Relaxed structures from a DFT study of interstitial H in HfSiO4 (I41/amd)

They can include metastable forms and reference structures, such as a clean host or a free molecule. Learned potentials proposed many of the starting structures, and made any amorphous part.

A periodic cell (HHf42O168Si42, atomic moments summing to 0.7 μB), relaxed in r2SCAN:
253
Lattice="-13.1625 0 5.9708 -6.5812 -13.1625 0 3.2906 3.2906 14.927" pbc="T T T"
O -4.505 -8.222 0.332
Si -3.29 -4.938 0.746
O -6.509 -12.742 1.159
O -6.515 -10.292 1.159
H -8.223 -11.542 1.491
O -9.943 -12.742 1.826
O -3.29 -6.152 1.827
O -3.288 -3.72 1.825
Si -6.577 -11.517 2.244
Si -6.581 -4.934 2.239
Hf -3.296 -1.648 2.24
O -7.797 -8.239 2.652
O -5.364 -8.217 2.655
O -5.366 -1.651 2.653
O -1.215 -1.631 2.652
O -11.953 -11.516 3.332
O -7.798 -4.936 3.318
O -5.364 -4.934 3.318
O -7.772 -11.516 3.381
Hf -9.885 -11.517 3.75
Si -6.58 -8.229 3.735
Hf -9.872 -4.934 3.732
Hf -3.291 -4.938 3.733
Si -6.583 -1.646 3.732
O -9.872 -9.444 4.148
O -9.871 -7.011 4.144
O -3.289 -7.009 4.145
O -9.871 -2.862 4.144
O -3.288 -2.86 4.145
O -3.289 -0.428 4.149
O -13.164 -9.442 4.812
O -6.576 -9.44 4.819
O -13.164 -7.01 4.812
O -6.586 -7.007 4.809
O -6.582 -2.862 4.811
O -6.582 -0.43 4.812
O 0.005 -0.431 4.82
Hf -13.169 -11.517 5.224
Hf -6.573 -11.517 5.237
Si -9.872 -8.226 5.226
Hf -13.163 -4.938 5.223
Hf -6.581 -4.935 5.225
Si -9.87 -1.647 5.224
Si -3.289 -1.646 5.227
O -17.662 -11.517 5.624
O -15.235 -11.518 5.641
O -11.089 -11.517 5.642
O -8.659 -11.516 5.649
O -11.089 -4.936 5.637
O -8.656 -4.936 5.637
O -4.507 -4.934 5.637
O -2.074 -4.935 5.637
O -15.236 -8.226 6.304
O -11.089 -8.226 6.304
O -8.656 -8.225 6.305
O -4.506 -8.225 6.303
O -11.086 -1.652 6.303
O -8.654 -1.646 6.304
O -4.507 -1.645 6.304
O -2.074 -1.646 6.307
Si -16.455 -11.517 6.716
Si -9.873 -11.517 6.725
Hf -13.164 -8.227 6.718
Hf -6.581 -8.226 6.713
Si -9.872 -4.936 6.717
Si -3.29 -4.935 6.716
Hf -13.155 -1.648 6.718
Hf -6.581 -1.646 6.717
O -13.164 -10.301 7.131
O -6.58 -10.3 7.137
O -13.163 -6.152 7.13
O -6.581 -6.151 7.129
O -13.165 -3.721 7.131
O -6.581 -3.72 7.13
O -6.582 0.43 7.131
O 0.003 0.429 7.137
O -16.454 -10.3 7.794
O -9.876 -10.301 7.802
O -9.873 -6.152 7.796
O -3.291 -6.152 7.794
O -9.872 -3.72 7.797
O -3.29 -3.719 7.796
O -9.872 0.428 7.794
O -3.295 0.429 7.803
Si -13.164 -11.517 8.211
Hf -16.455 -8.228 8.21
Hf -9.873 -8.226 8.21
Hf -3.29 -8.227 8.206
Si -13.163 -4.938 8.21
Si -6.581 -4.936 8.209
Hf -9.873 -1.645 8.21
Hf -3.29 -1.645 8.212
Si 0 1.646 8.216
O -14.38 -8.226 8.622
O -11.948 -8.226 8.623
O -7.798 -8.226 8.619
O -5.364 -8.225 8.619
O -11.945 -1.656 8.626
O -7.797 -1.646 8.622
O -5.365 -1.646 8.623
O -1.215 -1.646 8.623
O -18.523 -11.516 9.301
O -14.38 -11.518 9.29
O -11.948 -11.517 9.29
O -14.379 -4.936 9.289
O -11.947 -4.937 9.289
O -7.798 -4.935 9.289
O -5.365 -4.935 9.289
O -1.217 1.644 9.293
O 1.217 1.644 9.293
Hf -16.457 -11.517 9.702
Si -13.164 -8.227 9.702
Si -6.581 -8.226 9.697
Hf -9.872 -4.935 9.702
Hf -3.291 -4.936 9.7
Si -13.161 -1.643 9.706
Si -6.581 -1.645 9.702
Si 0.001 -1.646 9.703
Hf -3.292 1.646 9.706
O -16.452 -9.442 10.115
O -9.876 -9.442 10.116
O -9.876 -7.01 10.114
O -3.286 -7.01 10.11
O -9.871 -2.862 10.116
O -3.29 -2.862 10.116
O -9.87 -0.429 10.116
O -3.291 -0.429 10.118
O -13.163 -9.443 10.782
O -6.583 -9.443 10.775
O -13.164 -7.01 10.782
O -6.583 -7.009 10.775
O -13.167 -2.864 10.78
O -6.581 -2.861 10.782
O -6.58 -0.429 10.782
O 0 -0.43 10.783
Si -16.453 -8.226 11.194
Si -9.879 -8.225 11.194
Si -3.289 -8.226 11.188
Hf -13.162 -4.936 11.196
Hf -6.582 -4.935 11.196
Si -9.872 -1.646 11.195
Si -3.29 -1.646 11.196
Hf -6.581 1.645 11.195
Hf -0.001 1.645 11.198
O -17.663 -11.518 11.613
O -15.233 -11.518 11.609
O -11.089 -4.936 11.608
O -8.657 -4.935 11.607
O -4.507 -4.935 11.605
O -2.074 -4.936 11.608
O -4.507 1.645 11.61
O -2.075 1.645 11.609
O 2.075 1.645 11.607
O -15.237 -8.227 12.274
O -11.092 -8.226 12.276
O -8.663 -8.226 12.27
O -4.504 -8.226 12.264
O -11.086 -1.647 12.276
O -8.655 -1.646 12.275
O -4.506 -1.647 12.275
O -2.074 -1.646 12.276
Hf -13.163 -8.227 12.689
Hf -6.59 -8.226 12.674
Si -9.872 -4.936 12.688
Si -3.292 -4.935 12.685
Hf -13.161 -1.645 12.686
Hf -6.582 -1.645 12.687
Hf 0 -1.646 12.687
Si -9.865 1.644 12.69
Si -3.291 1.645 12.689
O -13.162 -10.301 13.102
O -6.586 -10.303 13.094
O -13.163 -6.152 13.101
O -6.586 -6.149 13.093
O -13.162 -3.72 13.101
O -6.577 -3.717 13.103
O -6.58 0.429 13.102
O 0.005 0.426 13.104
O -16.45 -10.302 13.768
O -9.873 -10.301 13.769
O -9.874 -6.152 13.767
O -3.291 -6.153 13.763
O -9.873 -3.72 13.767
O -3.291 -3.72 13.768
O -9.868 0.428 13.77
O -3.291 0.428 13.768
Hf -9.869 -8.226 14.182
Hf -3.276 -8.226 14.164
Si -13.162 -4.936 14.181
Si -6.583 -4.938 14.177
Hf -9.871 -1.647 14.181
Hf -3.29 -1.644 14.179
Si -6.58 1.645 14.182
Si -0.001 1.648 14.178
O -5.391 -8.226 14.532
O -14.378 -8.227 14.593
O -11.945 -8.227 14.594
O -7.802 -8.226 14.583
O -11.946 -1.646 14.594
O -7.797 -1.645 14.594
O -5.364 -1.646 14.594
O -1.216 -1.646 14.594
O -14.379 -4.935 15.26
O -11.946 -4.936 15.261
O -7.798 -4.927 15.257
O -5.366 -4.948 15.26
O -7.796 1.644 15.261
O -5.364 1.644 15.261
O -1.216 1.636 15.258
O 1.215 1.659 15.261
Si -13.162 -8.227 15.673
Si -6.586 -8.226 15.668
Hf -9.871 -4.937 15.673
Hf -3.284 -4.933 15.673
Si -6.581 -1.644 15.672
Hf -9.871 1.645 15.673
Hf -3.289 1.646 15.673
O -16.448 -9.443 16.081
O -9.871 -9.443 16.089
O -9.871 -7.009 16.089
O -9.872 -2.862 16.086
O -3.292 -2.861 16.087
O -9.871 -0.429 16.087
O -3.291 -0.429 16.086
O -13.162 -9.442 16.753
O -13.162 -7.011 16.753
O -6.647 -7.002 16.753
O -13.162 -2.862 16.753
O -6.579 -2.861 16.752
O -6.581 -0.429 16.753
Si -9.87 -8.226 17.168
Hf -13.162 -4.936 17.166
Hf -6.587 -4.934 17.166
Si -9.872 -1.646 17.166
Hf -6.58 1.645 17.166
O -11.089 -4.935 17.579
O -8.657 -4.931 17.581
O -8.655 1.645 17.58
O -4.507 1.645 17.579
O -15.236 -8.227 18.241
O -11.09 -8.227 18.243
O -11.087 -1.646 18.246
O -8.655 -1.646 18.245
Hf -13.156 -8.227 18.66
Si -9.874 -4.935 18.659
Si -9.873 1.645 18.657
O -13.162 -6.151 19.071
O -13.162 -3.719 19.071
O -6.58 2.86 19.071
O -9.873 0.43 19.739
O -9.872 2.863 19.735
Si -13.161 -4.935 20.151
O -11.946 -1.645 20.565

A periodic cell (HHf16O64Si16, charge +1), relaxed in r2SCAN:
97
Lattice="6.5812 -6.5812 5.9708 6.5812 6.5812 5.9708 -6.5812 -6.5812 5.9708" pbc="T T T"
O -1.202 -1.639 2.642
O 1.233 -1.646 2.642
Si 0.014 -1.646 3.719
Hf 3.344 1.512 3.676
O 3.3 -2.874 4.132
O 3.291 -0.462 4.129
O 0.011 -2.861 4.799
O 0.016 -0.429 4.801
Hf 0.008 -4.934 5.209
Si 3.294 -1.673 5.222
O 2.091 -4.953 5.619
O -4.493 -4.912 5.638
O -2.063 -4.907 5.632
O 4.517 -4.941 5.622
O 4.506 1.617 5.602
O 2.08 1.719 5.617
O 2.075 -1.647 6.29
O 4.508 -1.646 6.295
Si -3.275 -4.909 6.712
Si 3.304 -4.927 6.705
Hf 0.009 -1.652 6.702
Hf 6.575 -1.645 6.701
Si 3.309 1.656 6.705
Hf 6.61 4.942 6.709
O 0.001 -6.148 7.119
O 6.604 -6.149 7.119
O 0.018 -3.716 7.116
O 6.6 -3.714 7.124
O 6.59 0.429 7.116
O 6.582 2.863 7.118
O -3.259 -6.156 7.772
O 3.313 -6.138 7.792
O -3.272 -3.714 7.833
O 3.296 -3.707 7.778
O 3.28 0.438 7.774
O 3.318 2.883 7.766
Hf -3.285 -8.25 8.177
Hf 3.303 -8.209 8.228
Si 0.021 -4.93 8.193
Si 6.608 -4.933 8.2
Hf 3.288 -1.635 8.203
Si 6.589 1.645 8.196
O -1.218 -8.223 8.611
O 1.222 -8.228 8.619
O -1.262 -1.691 8.646
O 1.195 -1.639 8.603
O 5.372 -1.646 8.613
O 7.815 -1.634 8.607
O -1.203 -4.927 9.271
O 1.229 -4.934 9.276
O 5.389 -4.927 9.281
O 7.833 -4.948 9.277
O 5.372 1.643 9.276
O 7.81 1.641 9.273
Si 0.002 -8.227 9.691
Hf 3.3 -4.919 9.679
Si -0.013 -1.648 9.694
Si 6.592 -1.638 9.686
Hf 3.299 1.656 9.695
Hf 9.884 1.66 9.682
O 3.3 -9.432 10.097
O 3.303 -6.995 10.102
O 3.292 -2.848 10.092
O 3.296 -0.415 10.102
O 9.907 -0.449 10.059
O 9.657 -2.904 10.311
O -0.004 -9.439 10.774
O -0.003 -7.008 10.768
H 8.881 -3.339 10.803
O -0.005 -2.862 10.777
O 6.653 -2.862 10.764
O 0.005 -0.425 10.766
O 6.583 -0.429 10.771
Hf 0.015 -11.515 11.185
Si 3.299 -8.216 11.169
Hf 6.557 -4.951 11.183
Hf 0.021 -4.935 11.188
Si 3.299 -1.635 11.174
Si 9.883 -1.516 11.25
O 2.081 -4.923 11.588
O 4.51 -4.917 11.588
O 2.082 -8.219 12.25
O 4.509 -8.216 12.258
O 4.518 -1.655 12.25
O 2.09 -1.642 12.261
O 8.661 -1.554 12.296
O 11.115 -1.601 12.267
Si 3.293 -4.921 12.662
Hf 6.575 -1.634 12.689
O 6.581 -6.153 13.09
O 6.587 -3.716 13.084
O 3.297 -6.144 13.73
O 3.297 -3.718 13.752
Hf 3.277 -8.181 14.089
Si 6.59 -4.93 14.168
O 5.37 -4.935 15.243
O 7.809 -4.924 15.247

A periodic cell (HHf16O64Si16, charge +1), relaxed in r2SCAN:
97
Lattice="6.5812 -6.5812 5.9708 6.5812 6.5812 5.9708 -6.5812 -6.5812 5.9708" pbc="T T T"
O 1.205 -1.641 2.639
O -1.249 -1.595 2.667
Si -0.009 -1.632 3.726
Hf 3.299 1.643 3.711
O 3.296 -2.863 4.132
O 3.293 -0.426 4.129
O 0.01 -2.854 4.8
O -0.004 -0.414 4.807
Hf 0.011 -4.926 5.221
Si 3.297 -1.643 5.209
O -4.487 -4.91 5.619
O -2.061 -4.918 5.626
O 2.088 -4.946 5.636
O 4.525 -4.95 5.628
O 2.076 1.645 5.628
O 4.499 1.647 5.622
O 2.084 -1.634 6.294
O 4.513 -1.629 6.289
Si -3.275 -4.931 6.708
Si 3.31 -4.947 6.702
Hf 0.013 -1.641 6.711
Hf 6.577 -1.643 6.718
Si 3.286 1.647 6.705
Hf 6.589 4.948 6.708
O 0.021 -6.143 7.131
O 6.613 -6.148 7.112
O 0.025 -3.71 7.127
O 6.593 -3.712 7.117
O 6.558 0.431 7.124
O 6.603 2.863 7.113
O -3.287 -6.153 7.781
O 3.321 -6.145 7.817
O -3.272 -3.724 7.798
O 3.326 -3.706 7.766
O 3.301 0.442 7.791
O 3.297 2.87 7.774
Hf -3.29 -8.217 8.204
Hf 3.279 -8.246 8.151
Si 0.034 -4.925 8.211
Si 6.618 -4.932 8.187
Hf 3.296 -1.611 8.185
Si 6.591 1.648 8.204
O -1.211 -8.218 8.614
O 1.232 -8.209 8.616
O -1.205 -1.651 8.619
O 5.36 -1.653 8.621
O 1.232 -1.632 8.612
O 7.801 -1.626 8.623
O -1.194 -4.933 9.286
O 1.253 -4.908 9.297
O 5.392 -4.935 9.262
O 7.817 -4.928 9.281
O 7.815 1.634 9.276
O 5.373 1.669 9.282
Hf 3.367 -4.828 9.613
Si 0.008 -8.214 9.693
Si 0.015 -1.639 9.693
Si 6.582 -1.635 9.699
Hf 9.882 1.644 9.705
Hf 3.306 1.655 9.698
O 3.312 -9.39 10.069
O 9.878 -2.868 10.11
O 3.269 -2.846 10.114
O 3.304 -0.411 10.104
O 9.88 -0.429 10.11
O 3.109 -6.894 10.326
O 0.006 -9.43 10.774
O 0.031 -6.993 10.774
O 0.026 -2.859 10.775
O 6.587 -2.856 10.774
O 0.007 -0.422 10.773
O 6.575 -0.418 10.78
H 2.395 -6.193 11.071
Hf 0.016 -11.506 11.178
Si 3.289 -8.274 11.23
Hf -0.057 -4.921 11.188
Hf 6.605 -4.925 11.192
Si 3.293 -1.618 11.191
Si 9.879 -1.647 11.181
O 2.085 -5.151 11.634
O 4.512 -4.873 11.579
O 2.076 -8.276 12.303
O 4.523 -8.251 12.272
O 11.093 -1.652 12.265
O 2.074 -1.633 12.263
O 4.509 -1.638 12.268
O 8.663 -1.641 12.265
Si 3.357 -4.945 12.709
Hf 6.578 -1.631 12.678
O 6.578 -6.14 13.093
O 6.597 -3.705 13.094
O 3.26 -3.712 13.741
O 3.364 -6.165 13.768
Hf 3.3 -8.241 14.195
Si 6.593 -4.923 14.174
O 7.815 -4.923 15.249
O 5.373 -4.914 15.251

A periodic cell (HHf16O64Si16, charge +1), relaxed in HSE06:
97
Lattice="6.5812 -6.5812 5.9708 6.5812 6.5812 5.9708 -6.5812 -6.5812 5.9708" pbc="T T T"
H 1.332 0.312 1.395
O 1.211 -1.71 2.645
O -1.204 -1.627 2.624
Si -0.003 -1.649 3.723
Hf 3.287 1.66 3.749
O 3.312 -2.867 4.144
O 3.271 -0.435 4.12
O -0.025 -2.856 4.805
O 0.015 -0.421 4.782
Hf 0.007 -4.932 5.223
Si 3.284 -1.642 5.212
O -2.081 -4.96 5.645
O -4.517 -4.881 5.609
O 2.099 -4.926 5.622
O 2.075 1.644 5.647
O 4.5 1.637 5.629
O 4.549 -4.995 5.67
O 2.071 -1.645 6.292
O 4.499 -1.633 6.287
Si -3.306 -4.91 6.693
Si 3.302 -4.941 6.712
Hf -0.006 -1.645 6.711
Hf 6.569 -1.638 6.707
Si 3.292 1.643 6.716
Hf 6.549 4.812 6.704
O 0.009 -6.143 7.112
O -0.005 -3.718 7.127
O 6.542 -3.742 7.092
O 6.58 0.413 7.126
O 6.563 2.817 7.117
O 6.919 -6.165 7.263
O -3.515 -6.151 7.741
O 3.274 -6.151 7.792
O -3.268 -3.728 7.794
O 3.292 -3.723 7.783
O 3.294 0.433 7.794
O 3.305 2.86 7.787
Hf -3.292 -8.26 8.203
Hf 3.276 -8.224 8.206
Si -0.01 -4.936 8.194
Hf 3.279 -1.647 8.202
Si 6.578 1.613 8.212
Si 6.595 -4.827 8.265
O -1.224 -8.2 8.606
O 1.203 -8.227 8.608
O 7.783 -1.672 8.616
O -1.22 -1.62 8.627
O 1.202 -1.631 8.631
O 5.359 -1.649 8.612
O -1.239 -4.975 9.253
O 5.352 -4.963 9.252
O 1.193 -4.933 9.283
O 7.793 -4.808 9.328
O 5.369 1.634 9.287
O 7.795 1.642 9.277
Si -0.009 -8.213 9.678
Hf 3.267 -4.935 9.689
Si -0.012 -1.627 9.708
Si 6.568 -1.645 9.694
Hf 3.299 1.645 9.684
Hf 9.862 1.634 9.695
O 3.302 -9.437 10.105
O 3.276 -7.014 10.111
O 3.283 -2.858 10.111
O 9.884 -2.857 10.119
O 3.267 -0.427 10.117
O 9.857 -0.431 10.108
O -0.019 -9.432 10.748
O -0.001 -7.016 10.77
O -0.032 -2.867 10.767
O 6.539 -2.853 10.778
O -0.008 -0.431 10.819
O 6.581 -0.428 10.765
Hf 0.002 -11.477 11.111
Si 3.286 -8.227 11.188
Hf -0.009 -4.962 11.17
Hf 6.572 -4.93 11.21
Si 3.269 -1.645 11.188
Si 9.863 -1.64 11.189
O 2.062 -4.936 11.603
O 4.49 -4.941 11.593
O 2.068 -8.245 12.262
O 4.498 -8.218 12.268
O 2.044 -1.667 12.259
O 8.651 -1.651 12.263
O 4.475 -1.626 12.276
O 11.081 -1.627 12.267
Si 3.281 -4.944 12.674
Hf 6.571 -1.635 12.665
O 6.57 -6.144 13.084
O 6.562 -3.717 13.09
O 3.28 -6.152 13.756
O 3.288 -3.733 13.756
Hf 3.286 -8.225 14.175
Si 6.573 -4.932 14.156
O 5.368 -4.933 15.245
O 7.785 -4.929 15.233

A periodic cell (HHf16O64Si16, net moment 1 μB), relaxed in HSE06:
97
Lattice="6.5812 -6.5812 5.9708 6.5812 6.5812 5.9708 -6.5812 -6.5812 5.9708" pbc="T T T"
O 1.217 -1.655 2.657
O -1.208 -1.63 2.653
Si 0.004 -1.644 3.733
Hf 3.293 1.645 3.728
O 3.29 -2.855 4.142
O 3.301 -0.432 4.15
O -0.003 -2.86 4.806
O 0.009 -0.436 4.814
Hf 0.003 -4.936 5.225
Si 3.295 -1.647 5.223
O -4.488 -4.936 5.627
O -2.07 -4.937 5.643
O 2.073 -4.936 5.627
O 4.481 -4.936 5.584
O 2.09 1.645 5.643
O 4.51 1.645 5.642
O 4.507 -1.66 6.302
O 2.082 -1.638 6.299
Si -3.285 -4.936 6.715
Si 3.285 -4.936 6.71
Hf 0.006 -1.649 6.715
Hf 6.592 -1.644 6.716
Si 3.299 1.645 6.719
Hf 6.593 4.934 6.716
O 6.656 -6.156 7.134
O 0.008 -6.149 7.135
O 0.007 -3.724 7.135
O 6.65 -3.717 7.134
O 6.581 0.432 7.131
O 6.581 2.858 7.131
H 4.943 -4.962 7.461
O 3.225 -6.156 7.792
O -3.29 -6.149 7.791
O -3.29 -3.724 7.791
O 3.231 -3.718 7.792
O 3.299 0.432 7.795
O 3.299 2.857 7.795
Hf -3.289 -8.224 8.211
Hf 3.289 -8.23 8.211
Si 0.002 -4.936 8.21
Si 6.595 -4.936 8.216
Hf 3.289 -1.644 8.21
Si 6.581 1.645 8.206
O -1.209 -8.229 8.624
O 1.215 -8.232 8.627
O 5.373 -1.661 8.624
O -1.209 -1.644 8.624
O 1.215 -1.641 8.627
O 7.798 -1.638 8.628
O -1.213 -4.936 9.284
O 1.206 -4.936 9.298
O 5.399 -4.935 9.342
O 7.806 -4.935 9.299
O 5.37 1.645 9.282
O 7.791 1.645 9.283
Si 0.001 -8.229 9.701
Hf 3.279 -4.936 9.719
Si 0.001 -1.644 9.702
Si 6.585 -1.647 9.703
Hf 3.301 1.646 9.707
Hf 9.866 1.646 9.694
O 3.3 -9.437 10.117
O 3.298 -7.012 10.119
O 3.298 -2.861 10.119
O 9.883 -2.86 10.12
O 3.299 -0.436 10.117
O 9.871 -0.436 10.112
O 0 -9.442 10.777
O -0.001 -7.017 10.779
O -0.001 -2.856 10.779
O 6.59 -2.854 10.785
O 0 -0.431 10.777
O 6.579 -0.432 10.776
Hf 0.022 -11.518 11.18
Si 3.298 -8.225 11.195
Hf -0.002 -4.937 11.192
Hf 6.594 -4.937 11.201
Si 3.298 -1.647 11.194
Si 9.876 -1.644 11.193
O 2.079 -4.936 11.608
O 4.507 -4.936 11.622
O 2.084 -8.222 12.268
O 4.508 -8.225 12.273
O 2.085 -1.651 12.269
O 8.664 -1.654 12.269
O 4.508 -1.647 12.273
O 11.088 -1.63 12.273
Si 3.291 -4.936 12.687
Hf 6.587 -1.642 12.686
O 6.592 -6.148 13.105
O 6.592 -3.725 13.105
O 3.288 -6.148 13.763
O 3.288 -3.725 13.762
Hf 3.292 -8.231 14.18
Si 6.589 -4.936 14.181
O 5.373 -4.936 15.247
O 7.801 -4.936 15.259

A periodic cell (HHf16O64Si16, charge -1), relaxed in HSE06:
97
Lattice="6.5812 -6.5812 5.9708 6.5812 6.5812 5.9708 -6.5812 -6.5812 5.9708" pbc="T T T"
O 1.219 -1.666 2.66
O -1.207 -1.62 2.657
Si 0.007 -1.651 3.734
Hf 3.205 1.644 3.697
O 3.29 -2.839 4.134
O 3.289 -0.424 4.146
O 0.009 -2.868 4.809
O 0.01 -0.453 4.822
Si 3.292 -1.641 5.221
Hf 0.088 -4.936 5.257
O 4.518 -4.935 5.472
O -4.454 -4.935 5.596
O 2.08 1.645 5.622
O 4.498 1.645 5.635
O -2.034 -4.937 5.654
O 2.173 -4.938 5.681
O 4.506 -1.668 6.298
O 2.081 -1.629 6.296
Si -3.27 -4.936 6.703
Hf 6.594 -1.664 6.715
Hf 0.011 -1.645 6.714
Si 3.289 1.645 6.708
Hf 6.595 4.954 6.715
Si 3.486 -4.938 6.772
O 6.711 -6.177 7.101
O 0.017 -6.15 7.146
O 0.017 -3.723 7.145
O 6.702 -3.696 7.1
O 6.584 0.43 7.142
O 6.584 2.859 7.142
H 4.944 -4.949 7.463
O -3.3 -6.15 7.78
O 3.174 -6.175 7.825
O -3.301 -3.723 7.781
O 3.182 -3.699 7.824
O 3.296 0.431 7.785
O 3.296 2.858 7.784
Si 6.388 -4.937 8.15
Hf -3.294 -8.227 8.212
Hf 3.287 -8.21 8.212
Si -0.014 -4.936 8.223
Hf 3.287 -1.664 8.211
Si 6.591 1.645 8.217
O -1.213 -8.219 8.621
O 1.213 -8.233 8.628
O -1.213 -1.654 8.621
O 5.374 -1.67 8.628
O 1.213 -1.641 8.627
O 7.8 -1.627 8.631
O 7.704 -4.936 9.246
O -1.249 -4.936 9.273
O 1.172 -4.935 9.328
O 5.382 1.645 9.291
O 7.8 1.645 9.304
O 5.362 -4.934 9.456
Si -0.002 -8.223 9.696
Hf 3.261 -4.937 9.726
Si -0.002 -1.65 9.697
Si 6.588 -1.641 9.704
Hf 3.324 1.645 9.7
Hf 9.885 1.646 9.716
O 3.309 -9.435 10.115
O 3.291 -7.014 10.137
O 3.291 -2.859 10.136
O 9.87 -2.867 10.117
O 9.871 -0.453 10.104
O 3.308 -0.437 10.115
O 0.008 -9.44 10.759
O -0.009 -7.018 10.781
O -0.009 -2.854 10.781
O 6.592 -2.838 10.793
O 0.007 -0.433 10.759
O 6.591 -0.424 10.78
Hf 0.04 -11.518 11.173
Si 3.301 -8.231 11.2
Hf -0.026 -4.937 11.199
Hf 6.577 -4.937 11.179
Si 9.873 -1.65 11.192
Si 3.301 -1.642 11.199
O 2.064 -4.937 11.623
O 4.494 -4.937 11.662
O 2.086 -8.222 12.268
O 4.512 -8.234 12.276
O 2.087 -1.652 12.269
O 8.662 -1.662 12.267
O 4.511 -1.639 12.275
O 11.087 -1.621 12.269
Si 3.274 -4.937 12.707
Hf 6.592 -1.646 12.686
O 6.611 -6.156 13.097
O 6.611 -3.717 13.096
O 3.269 -6.156 13.771
O 3.269 -3.717 13.771
Hf 3.288 -8.228 14.18
Si 6.606 -4.936 14.16
O 5.386 -4.936 15.207
O 7.815 -4.936 15.245

A periodic cell (HHf16O64Si16, charge +1), relaxed in DD-RSH-CAM:
97
Lattice="6.5812 -6.5812 5.9708 6.5812 6.5812 5.9708 -6.5812 -6.5812 5.9708" pbc="T T T"
H 1.293 0.321 1.406
O 1.205 -1.7 2.648
O -1.197 -1.637 2.627
Si -0.003 -1.65 3.722
Hf 3.29 1.66 3.75
O 3.305 -2.858 4.145
O 3.278 -0.443 4.123
O -0.018 -2.85 4.802
O 0.01 -0.43 4.779
Hf 0.003 -4.933 5.222
Si 3.286 -1.642 5.212
O -2.091 -4.955 5.643
O -4.511 -4.893 5.613
O 2.108 -4.93 5.623
O 2.085 1.644 5.646
O 4.495 1.64 5.631
O 4.539 -4.984 5.668
O 2.08 -1.645 6.29
O 4.492 -1.638 6.286
Si -3.306 -4.913 6.694
Si 3.303 -4.94 6.711
Hf -0.006 -1.644 6.71
Hf 6.572 -1.636 6.705
Si 3.293 1.643 6.714
Hf 6.554 4.804 6.703
O 0.003 -6.135 7.113
O -0.003 -3.726 7.125
O 6.549 -3.744 7.098
O 6.578 0.42 7.129
O 6.568 2.807 7.123
O 6.91 -6.154 7.278
O -3.5 -6.142 7.743
O 3.285 -6.142 7.789
O -3.277 -3.734 7.79
O 3.29 -3.733 7.784
O 3.294 0.441 7.791
O 3.303 2.85 7.785
Hf -3.291 -8.261 8.201
Hf 3.277 -8.228 8.209
Si -0.01 -4.935 8.192
Hf 3.278 -1.645 8.203
Si 6.578 1.61 8.214
Si 6.591 -4.82 8.268
O -1.215 -8.206 8.608
O 1.197 -8.222 8.609
O 7.775 -1.666 8.618
O -1.211 -1.627 8.629
O 1.193 -1.632 8.632
O 5.369 -1.649 8.614
O -1.227 -4.966 9.254
O 1.185 -4.936 9.278
O 5.36 -4.949 9.259
O 7.784 -4.817 9.325
O 5.376 1.634 9.285
O 7.786 1.637 9.278
Si -0.009 -8.214 9.677
Hf 3.266 -4.937 9.696
Si -0.011 -1.626 9.709
Si 6.569 -1.643 9.695
Hf 3.299 1.645 9.683
Hf 9.861 1.635 9.69
O 3.297 -9.431 10.109
O 3.28 -7.022 10.11
O 3.279 -2.852 10.11
O 9.88 -2.848 10.118
O 3.271 -0.436 10.117
O 9.862 -0.44 10.111
O -0.015 -9.425 10.744
O -0.005 -7.023 10.764
O -0.026 -2.859 10.767
O 6.547 -2.842 10.777
O -0.012 -0.437 10.816
O 6.579 -0.436 10.767
Hf 0.004 -11.472 11.101
Si 3.286 -8.227 11.187
Hf -0.005 -4.965 11.169
Hf 6.572 -4.93 11.216
Si 3.27 -1.646 11.185
Si 9.864 -1.642 11.189
O 2.069 -4.94 11.604
O 4.483 -4.94 11.596
O 2.076 -8.239 12.26
O 4.49 -8.221 12.264
O 2.053 -1.665 12.254
O 4.468 -1.631 12.271
O 8.661 -1.646 12.263
O 11.074 -1.637 12.264
Si 3.28 -4.944 12.673
Hf 6.57 -1.637 12.668
O 6.572 -6.136 13.088
O 6.567 -3.726 13.09
O 3.28 -6.144 13.754
O 3.281 -3.74 13.752
Hf 3.288 -8.224 14.17
Si 6.573 -4.932 14.155
O 5.375 -4.929 15.241
O 7.777 -4.928 15.231
